Relaxed structures: LiInTe2

In LiInTe2, one In atom in 8 was replaced by Ga or Sn. All runs used one cell of 32 atoms, in which the atoms and the lattice relaxed.

Ga substituting for In in LiInTe2 (I-42d), 1 in 8, relaxed in r2SCAN (VASP):
{"group": "I-4", "cell": {"a": 9.158, "c": 25.107}, "sites": [["Ga", "2b", 0, 0, 0.5], ["In", "2a", 0, 0, 0], ["In", "2c", 0, 0.5, 0.25], ["In", "2d", 0, 0.5, 0.75], ["In", "8g", 0.2438, 0.7523, 0.3765], ["Li", "4e", 0, 0, 0.2467], ["Li", "4f", 0, 0.5, 0.5014], ["Li", "8g", 0.2463, 0.7504, 0.6238], ["Te", "8g", 0.0001, 0.2506, 0.8149], ["Te", "8g", 0.0026, 0.7607, 0.5586], ["Te", "8g", 0.0039, 0.7456, 0.0623], ["Te", "8g", 0.0056, 0.2446, 0.3117]]}

Ga substituting for In in LiInTe2 (I-42d), 1 in 8, relaxed in PBEsol (VASP):
{"group": "I-4", "cell": {"a": 9.068, "c": 24.943}, "sites": [["Ga", "2b", 0, 0, 0.5], ["In", "2a", 0, 0, 0], ["In", "2c", 0, 0.5, 0.25], ["In", "2d", 0, 0.5, 0.75], ["In", "8g", 0.2445, 0.7528, 0.3764], ["Li", "4e", 0, 0, 0.2468], ["Li", "4f", 0, 0.5, 0.5014], ["Li", "8g", 0.247, 0.7516, 0.6237], ["Te", "8g", 0.0025, 0.249, 0.8149], ["Te", "8g", 0.0045, 0.7591, 0.5586], ["Te", "8g", 0.0049, 0.7439, 0.0622], ["Te", "8g", 0.0067, 0.2429, 0.3116]]}

Sn substituting for In in LiInTe2 (I-42d), 1 in 8, spin-polarized, relaxed in r2SCAN (VASP):
{"group": "I-4", "cell": {"a": 9.188, "c": 25.495}, "sites": [["In", "2a", 0, 0, 0], ["In", "2c", 0, 0.5, 0.25], ["In", "2d", 0, 0.5, 0.75], ["In", "8g", 0.2434, 0.7522, 0.8738], ["Li", "4e", 0, 0, 0.2521], ["Li", "4f", 0, 0.5, 0.0021], ["Li", "8g", 0.2482, 0.2501, 0.3743], ["Sn", "2b", 0, 0, 0.5], ["Te", "8g", 0.001, 0.7511, 0.3131], ["Te", "8g", 0.001, 0.7365, 0.5648], ["Te", "8g", 0.0029, 0.7492, 0.063], ["Te", "8g", 0.007, 0.2448, 0.8107]]}

Sn substituting for In in LiInTe2 (I-42d), 1 in 8, spin-polarized, relaxed in PBEsol (VASP) (doubtful):
{"group": "I-4", "cell": {"a": 9.078, "c": 25.334}, "sites": [["In", "2a", 0, 0, 0], ["In", "2c", 0, 0.5, 0.25], ["In", "2d", 0, 0.5, 0.75], ["In", "8g", 0.2425, 0.7527, 0.8739], ["Li", "4e", 0, 0, 0.2531], ["Li", "4f", 0, 0.5, 0.0035], ["Li", "8g", 0.2476, 0.7495, 0.6254], ["Sn", "2b", 0, 0, 0.5], ["Te", "8g", 0.0011, 0.7319, 0.5637], ["Te", "8g", 0.0011, 0.2477, 0.3136], ["Te", "8g", 0.0059, 0.7483, 0.0634], ["Te", "8g", 0.0087, 0.2422, 0.8103]]}
